Computed properties of Ru3RhNiAl5 (P4mm)

This crystal was modelled from Ru3IrNiAl5 (P4mm; itself made from RuAl by substitution) by replacing Ir by Rh.

Method
We optimised the atoms and lattice with plane-wave r2SCAN, keeping the symmetry. For comparison we relaxed it with the hybrid HSE06, PBEsol and the machine-learned potential SevenNet-l3i5.

Computing times, on virtual CPUs of a shared AMD EPYC server
Method | k-points | One run
r2SCAN | 10×10×2 | 66 s on 1 CPU
PBEsol | 10×10×2 | 39 s on 1 CPU
r2SCAN+rVV10 | 10×10×2 | 42 s on 1 CPU
HSE06 | 10×10×2 | 2.3 min on 4 CPUs
SevenNet-l3i5 | n/a | under 1 s on 1 CPU
One run is the wall time to compute the 10-atom cell from scratch, at fixed geometry with those k-points, plus any analysis of its bands, orbitals and charges, which differs between methods.

The properties listed below are for a state with no moment on Ni. HSE06 tends to make a metal's bands too wide and its moments too large, so a GGA is often nearer to measurement. The density of states is a broadened average over interpolated bands, and can be 20% or more from the value at the Fermi level itself.

Structure
The crystal is tetragonal, P4mm (No. 99), with a = 2.978 Å, c = 14.634 Å. Its sites are Al 1a (0, 0, 0.0027), 1a (0, 0, 0.8061), 1a (0, 0, 0.5977), 1a (0, 0, 0.3963), 1a (0, 0, 0.1972); Ni 1b (1/2, 1/2, 0.0996); Ru 1b (1/2, 1/2, 0.9066), 1b (1/2, 1/2, 0.4984), 1b (1/2, 1/2, 0.2932); Rh 1b (1/2, 1/2, 0.7022).

Properties
Property | r2SCAN | HSE06 | PBEsol | SevenNet-l3i5
Formation energy (eV/atom) | −0.833 | −0.970 | −0.760 | −0.781
Volume per atom (Å³) | 12.98 | 12.89 | 12.90 | 13.37
Bulk modulus (GPa) | 208 | n/a | 207 | 191
Density of states at E_F (states/eV per atom) | 0.46 | 0.27 | 0.51 | n/a
Shear modulus (GPa) | 115 | n/a | 111 | 53
Debye temperature from elasticity (K) | 546 | n/a | 536 | 377

It has no band gap in r2SCAN, and the states at the Fermi level are mainly Ru d. It has none in HSE06 either. With 14×14×3 k-points in place of 10×10×2, r2SCAN gives a density of states at E_F of 0.50 states/eV per atom.

Stability
At 0 K, PBEsol finds no imaginary vibration at the zone centre.